Relaxed structures: Mg2SnSiN4

Biaxial strain was applied to Mg2SnSiN4 in the (100) plane. Positive strain is tensile. The atoms and the rest of the lattice relaxed, so that the only stress is the imposed one.

Mg2SnSiN4 (I-4), -3% biaxial strain in the (100) plane, relaxed in PBEsol (VASP):
{"group": "C2", "cell": {"a": 6.655, "b": 8.534, "c": 4.57, "beta": 133.23}, "sites": [["Mg", "2a", 0, 0.999, 0], ["Mg", "2b", 0, 0.7518, 0.5], ["N", "4c", 0.2187, 0.3621, 0.9383], ["N", "4c", 0.2212, 0.1373, 0.4998], ["Si", "2b", 0, 0.249, 0.5], ["Sn", "2a", 0, 0.5013, 0]]}

Mg2SnSiN4 (I-4), -1.5% biaxial strain in the (100) plane, relaxed in PBEsol (VASP):
{"group": "C2", "cell": {"a": 6.66, "b": 8.666, "c": 4.64, "beta": 134.11}, "sites": [["Mg", "2a", 0, 0.9995, 0], ["Mg", "2b", 0, 0.7508, 0.5], ["N", "4c", 0.2186, 0.3623, 0.9385], ["N", "4c", 0.2208, 0.1374, 0.501], ["Si", "2b", 0, 0.2495, 0.5], ["Sn", "2a", 0, 0.5006, 0]]}

Mg2SnSiN4 (I-4), +1.5% biaxial strain in the (100) plane, relaxed in PBEsol (VASP):
{"group": "C2", "cell": {"a": 6.656, "b": 8.93, "c": 4.635, "beta": 134.08}, "sites": [["Mg", "2a", 0, 0.0004, 0], ["Mg", "2b", 0, 0.2492, 0.5], ["N", "4c", 0.2172, 0.6375, 0.937], ["N", "4c", 0.2208, 0.8627, 0.5025], ["Si", "2b", 0, 0.7505, 0.5], ["Sn", "2a", 0, 0.4995, 0]]}

Mg2SnSiN4 (I-4), +3% biaxial strain in the (100) plane, relaxed in PBEsol (VASP):
{"group": "C2", "cell": {"a": 6.648, "b": 9.062, "c": 4.554, "beta": 133.12}, "sites": [["Mg", "2a", 0, 0.0007, 0], ["Mg", "2b", 0, 0.2486, 0.5], ["N", "4c", 0.2161, 0.6375, 0.9353], ["N", "4c", 0.2212, 0.863, 0.5031], ["Si", "2b", 0, 0.7509, 0.5], ["Sn", "2a", 0, 0.499, 0]]}

Mg2SnSiN4 (I-4), +3% biaxial strain in the (100) plane, other dimensions held, relaxed in PBEsol (VASP):
{"group": "C2", "cell": {"a": 6.763, "b": 9.062, "c": 4.711, "beta": 134.15}, "sites": [["Mg", "2a", 0, 0.9997, 0], ["Mg", "2b", 0, 0.7506, 0.5], ["N", "4c", 0.2142, 0.3626, 0.4944], ["N", "4c", 0.2206, 0.1373, 0.9356], ["Si", "2b", 0, 0.2496, 0.5], ["Sn", "2a", 0, 0.5004, 0]]}
